Zr6CN4O (C2)

This crystal was derived from Zr6C5O (C2/m) by replacing 80% of the C by N in an ordered pattern.

How was it computed?
The geometry is from r2SCAN (500 eV cutoff) under symmetry constraints. Values from the hybrid HSE06 and PBEsol follow a separate relaxation.

Computing times, on virtual CPUs of a shared Intel Xeon server
Method | k-points | One run
r2SCAN | 7×7×6 | 3.8 min on 2 CPUs
PBEsol | 7×7×6 | 4 min on 1 CPU
r2SCAN (second run) | 7×7×6 | 2.3 min on 2 CPUs
HSE06 | 7×7×6 | 3.7 min on 8 CPUs
HISS | 7×7×6 | 3.6 min on 8 CPUs
One run is the wall time to compute the 12-atom cell from scratch, at fixed geometry with those k-points, plus any analysis of its bands, orbitals and charges, which differs between methods.

The formation energy's elemental references include diamond-cubic C. HSE06 tends to make a metal's bands too wide and its moments too large, so a GGA is often nearer to measurement. The density of states is a broadened average over interpolated bands, and can be 20% or more from the value at the Fermi level itself.

Where are the atoms?
data_Zr6CN4O
_symmetry_space_group_name_H-M 'C2'
_symmetry_Int_Tables_number 5
_cell_length_a 5.642
_cell_length_b 9.792
_cell_length_c 5.651
_cell_angle_alpha 90
_cell_angle_beta 109.36
_cell_angle_gamma 90
loop_
_atom_site_label
_atom_site_fract_x
_atom_site_fract_y
_atom_site_fract_z
N1 0 0.9993 0
N2 0 0.3348 0
C1 0 0.6651 0
N3 0 0.1652 0.5
N4 0 0.834 0.5
O1 0 0.5013 0.5
Zr1 0.2558 0.5023 0.2361
Zr2 0.2458 0.1721 0.241
Zr3 0.24 0.8257 0.2452

What does the calculation predict?
Property | r2SCAN | HSE06 | PBEsol
Formation energy (eV/atom) | −1.966 | −1.873 | −1.924
Volume per atom (Å³) | 12.27 | 12.09 | 11.98
Bulk modulus (GPa) | 239 | n/a | 248
Density of states within 0.4 eV of E_F (states/eV per atom) | 0.29 | 0.24 | 0.31

It has no band gap in r2SCAN, and the states at the Fermi level are mainly Zr d. It has none in HSE06 or HISS either.

What is known of its stability?
At 0 K, PBEsol finds no imaginary vibration at the zone centre. Its r2SCAN energy of mixing from Zr6C5O and Zr6N5O in the C2/m structure is −27 meV/atom.